In4SeS (C2/m)

This crystal was modelled from In2Te (C2/m) by making a 2 + 2 superlattice of Te and S (001) planes, then replacing Te by Se.

Method
VASP relaxed the cell in r2SCAN, with PBE PAW potentials (S, Se, In_d), a 450 eV cutoff, Gaussian smearing of 0.1 eV. A copy was also relaxed with PBEsol (GPAW) and the machine-learned potential PET-OMAD-S.

Computing times, on virtual CPUs of a shared Intel Xeon server
Method | k-points | One run
r2SCAN (VASP) | 8×8×3 | not given
PBEsol (GPAW) | 8×8×3 | 3.4 min on 8 CPUs
MS-B86bl (VASP) | 8×8×3 | not given
PET-OMAD-S | n/a | under 1 s on 1 CPU
One run is the wall time to compute the 12-atom cell from scratch, at fixed geometry with those k-points, plus any analysis of its bands, orbitals and charges, which differs between methods.

The formation energy's elemental references include the S8 molecule. The density of states is a broadened average over interpolated bands, and can be 20% or more from the value at the Fermi level itself.

Properties
Formation energy (eV/atom): r2SCAN gives −0.403, PBEsol gives −0.303, PET-OMAD-S gives −0.301
Volume per atom (Å³): r2SCAN gives 25.89, PBEsol gives 24.68, PET-OMAD-S gives 24.84
Bulk modulus (GPa): PET-OMAD-S gives 39
Density of states within 0.4 eV of E_F (states/eV per atom): r2SCAN gives 0.24, PBEsol gives 0.29

It has no band gap in r2SCAN, and the states at the Fermi level are mainly In s and In p. Local-orbital BLYP in the program SIESTA disagrees on the volume per atom, giving 33.69 Å³.

Stability
At 0 K, PET-OMAD-S finds no imaginary vibration in a supercell of 48 atoms.

Structure
data_In4SeS
_symmetry_space_group_name_H-M 'C2/m'
_symmetry_Int_Tables_number 12
_cell_length_a 12.702
_cell_length_b 4.055
_cell_length_c 12.064
_cell_angle_alpha 90
_cell_angle_beta 90.05
_cell_angle_gamma 90
loop_
_atom_site_label
_atom_site_fract_x
_atom_site_fract_y
_atom_site_fract_z
In1 0.0211 0 0.1246
In2 0.0142 0 0.6251
In3 0.329 0 0.1206
In4 0.3314 0 0.6321
S1 0.6785 0 0.124
Se1 0.3238 0 0.3742